Computed properties of Al3In2NAs4 (Imm2)

Al3In2NAs4 was derived from Ga5NAs4 (Imm2; itself made from GaAs by substitution) by replacing Ga by In, then replacing 60% of the In by Al in an ordered pattern.

r2SCAN: meta-GGA DFT (our DFT code), gave the structure
HSE06: hybrid DFT (our DFT code), relaxed for itself
PBEsol: plane-wave DFT (our DFT code), relaxed for itself

Computing times, on virtual CPUs of a shared AMD EPYC server
Method | k-points | One run
r2SCAN (our DFT code) | 7×7×7 | 2.5 min on 1 CPU
PBEsol (our DFT code) | 7×7×7 | 1.7 min on 1 CPU
SCAN+rVV10 (VASP) | 7×7×7 | not given
r2SCAN+rVV10 (our DFT code) | 7×7×7 | 1.7 min on 1 CPU
HSE06 (our DFT code) | 7×7×7 | 85 s on 12 CPUs
One run is the wall time to compute the 10-atom cell from scratch, at fixed geometry with those k-points, plus any analysis of its bands, orbitals and charges, which differs between methods.

The hardness isn't simulated, but is estimated as 0.151 times the shear modulus, by Teter's empirical rule. In tests on known covalent crystals, that was typically within 20% of the measured hardness, and at times 50% off. It leaves out the hardening of real samples by alloying, dopants and other defects.

The crystal is orthorhombic (Imm2). Its primitive cell in POSCAR format:
Al3In2NAs4
1.0
-3.9013 0 0
0 0 -5.571
1.9506 -10.0639 -2.7855
N Al In As
1 3 2 4
Direct
0.5 0.7726 0
0 0.9272 0
0.2002 0.8195 0.4004
0.7998 0.22 0.5996
0.5864 0.4373 0.1727
0.4136 0.61 0.8273
0.0922 0.1254 0.1845
0.6995 0.5645 0.399
0.3005 0.9635 0.601
0.9078 0.3099 0.8155

Band gap (eV): r2SCAN gives 0.07, HSE06 gives 0.32, PBEsol gives 0.00
Formation energy (eV/atom): r2SCAN gives −0.427, HSE06 gives −0.379, PBEsol gives −0.265
Volume per atom (Å³): r2SCAN gives 21.87, HSE06 gives 21.85, PBEsol gives 21.72
Bulk modulus (GPa): PBEsol gives 75
Vickers hardness estimate (GPa): PBEsol gives 5.5

The tight-binding model GFN1-xTB has no result, as it failed a test of convergence.

At 0 K, r2SCAN finds no imaginary vibration at the zone centre. Its r2SCAN energy of mixing from In5NAs4 and Al5NAs4 in the Imm2 structure is +59 meV/atom.